Relaxed structures: ZrP2

One point defect at a time was put into ZrP2: Zr-on-P antisite (6-fold site); Zr vacancy; Zr interstitial. The perfect cell has 24 atoms. Its lattice was held, and the atoms relaxed.

A neutral Zr-on-P antisite (6-fold site) in ZrP2 (Pnma), 24-atom cell, relaxed in PBEsol (VASP):
24
Lattice="0 -6.9562 0 6.4247 -3.4781 0 0 3.4781 8.728" pbc="T T T"
P 0.717 -4.348 0.35
P 0.76 -0.87 0.355
P 2.574 -6.094 1.243
P 2.574 -2.601 1.243
Zr 4.622 -4.348 1.25
Zr 4.615 -7.826 1.418
Zr 1.449 -4.348 2.933
Zr 1.4 -0.87 2.962
P 5.851 -6.186 3.063
P 5.851 -2.509 3.063
Zr 4.484 -4.348 3.973
P 3.845 -0.87 4.043
P 2.558 -6.047 4.687
P 2.558 -2.648 4.687
P 0.595 -4.348 5.587
P 0.413 -0.87 5.573
Zr 4.938 -6.216 5.955
Zr 4.938 -2.48 5.955
Zr 1.721 -2.603 7.265
Zr 1.721 0.864 7.265
P 3.789 -4.348 7.516
P 3.673 -0.87 7.525
P 5.725 -6.054 8.413
P 5.725 -2.641 8.413

A neutral Zr vacancy in ZrP2 (Pnma), 24-atom cell, relaxed in PBEsol (VASP):
23
Lattice="0 -6.9562 0 6.4247 -3.4781 0 0 3.4781 8.728" pbc="T T T"
P 0.769 -4.274 0.306
P 0.769 -0.944 0.306
P 2.544 -6.087 1.248
P 2.496 -2.609 1.225
Zr 4.644 -7.818 1.408
Zr 4.644 -4.355 1.408
Zr 1.415 -4.35 2.944
Zr 1.415 -0.867 2.944
P 5.76 -6.087 3.121
P 5.753 -2.609 3.094
P 3.911 -4.362 4.013
P 3.911 -0.855 4.013
P 2.462 -2.609 4.73
P 2.348 -6.087 4.905
P 0.71 -4.393 5.62
P 0.71 -0.824 5.62
Zr 5.024 -2.609 5.747
Zr 4.967 -6.087 5.787
Zr 1.798 -2.609 7.323
P 3.929 -4.304 7.487
P 3.929 -0.913 7.487
P 5.691 -2.609 8.305
P 5.715 -6.087 8.392

A neutral Zr interstitial in ZrP2 (Pnma), 24-atom cell, relaxed in PBEsol (VASP):
25
Lattice="0 -6.9562 0 6.4247 -3.4781 0 0 3.4781 8.728" pbc="T T T"
P 0.739 -4.3 0.32
P 0.739 -0.917 0.32
P 2.498 -2.609 1.006
Zr 4.696 -7.733 1.311
P 2.62 -6.087 1.261
Zr 4.696 -4.44 1.311
Zr 1.388 -4.406 2.892
Zr 1.388 -0.811 2.892
P 5.962 -2.609 2.985
P 5.782 -6.087 3.088
Zr 3.552 -2.609 3.189
P 4.114 -7.494 4.08
P 4.114 -4.679 4.08
P 2.524 -6.087 4.698
P 2.01 -2.609 4.936
P 0.622 -4.32 5.642
P 0.622 -0.897 5.642
Zr 5.018 -2.609 5.771
Zr 5.046 -6.087 5.954
Zr 1.792 0.87 7.232
Zr 1.755 -2.609 7.427
P 3.832 -4.311 7.468
P 3.832 -0.906 7.468
P 5.722 -2.609 8.295
P 5.717 -6.087 8.438
